Cu2MnSiS4 (I-42m)

The starting structure is a calculated one from the Alexandria database (agm002317717).

Method
The geometry is from PBEsol (our DFT code, 420 eV cutoff) under symmetry constraints. Single-point runs followed with the hybrid HSE06 (our DFT code). Values from the machine-learned potential PET-OMat-S follow a separate relaxation.

Computing times, on virtual CPUs of a shared AMD EPYC server
Method | k-points | One run
PBEsol (our DFT code) | 7×7×7 | 1.9 min on 1 CPU
r2SCAN (our DFT code) | 7×7×7 | 75 s on 1 CPU
HISS (our DFT code) | 3×3×3 | 95 s on 1 CPU
HSE06 (our DFT code) | 3×3×3 | 86 s on 1 CPU
HSE06 (VASP) | 4×4×4 | not given
PET-OMat-S | n/a | under 1 s on 1 CPU
PBEsol+DMFT (w2dynamics) | 8×8×8 | not given
One run is the wall time to compute the 8-atom cell from scratch, at fixed geometry with those k-points, plus any analysis of its bands, orbitals and charges, which differs between methods. Semilocal runs correct the energies, forces and stresses of HISS (our DFT code) and HSE06 (our DFT code) for a coarse k-mesh, and a single run's time leaves them out. DMFT's k-points and times are for primitive cells, which can have fewer atoms, and one run covers its bands and all the iterations of its loop.

The formation energy's elemental references include antiferromagnetic fcc Mn and the S8 molecule. The HSE06 k-mesh is coarse, which can put its gap about 0.1 eV off. Bulk Cu2MnSiS4 was computed with parallel spins. At its relaxed geometry under PBEsol, the lower of two antiparallel starts ends within 15 meV per magnetic atom, so the true order is left open.

Structure
The crystal is tetragonal (I-42m). Its primitive cell in extended XYZ format, in Å:
8
Lattice="-2.6417 2.6417 5.0915 2.6417 -2.6417 5.0915 2.6417 2.6417 -5.0915" pbc="T T T"
Si 0 0 5.092
S 1.226 -1.226 3.816
S 1.416 1.416 1.275
S -1.226 1.226 3.816
S 1.226 1.226 6.367
Mn 0 0 0
Cu 2.642 0 2.546
Cu 0 2.642 2.546

Stability
At 0 K, PBEsol finds no imaginary vibration at the zone centre.

Properties
Property | PBEsol | HSE06 | PET-OMat-S
Band gap (eV) | 0.42 | 2.24 | n/a
Formation energy (eV/atom) | −0.523 | n/a | −0.526
Spin moment per atom (μB) | 0.62 | 0.62 | n/a
Volume per atom (Å³) | 17.77 | n/a | 18.53

In PBEsol the valence edge is mainly S p, Cu d and Mn d; the conduction edge is mainly Mn d. r2SCAN in our DFT code disagrees on the formation energy, giving −0.740 eV/atom. The hybrid HISS in our DFT code disagrees on the band gap, giving 2.83 eV. Dynamical mean-field theory (PBEsol+DMFT in w2dynamics; U = 6 eV and J = 0.76 eV on Mn d; a static U of 3 eV on S p) describes the paramagnet at 600 K. Such results depend on U and J, and a gap is typically 0.6 eV off. The paramagnet is an insulator, whose states are 4% Mn d just below the gap and 23% just above. It has a gap of about 2.3 eV and unscreened d moments of up to 4.7 μB.

Experiment
A sample of this composition has been made, with a cell that fits Pmn21 (Quintero et al., 2014).